Relaxed structures: LiUFe4P4

In LiUFe4P4, every P atom was replaced by As or Sb. Each began in the structure of LiUFe4P4, and the atoms and the lattice relaxed within its symmetry.

LiUFe4Sb4 (Cmmm), spin-polarized, unstable to distortion according to a learned potential, relaxed in r2SCAN (VASP):
{"group": "Cmmm", "cell": {"a": 5.134, "b": 15.314, "c": 5.126}, "sites": [["Fe", "8m", 0.25, 0.25, 0.2522], ["Li", "2a", 0, 0, 0], ["Sb", "4i", 0, 0.3774, 0], ["Sb", "4j", 0, 0.1222, 0.5], ["U", "2c", 0, 0.5, 0.5]]}
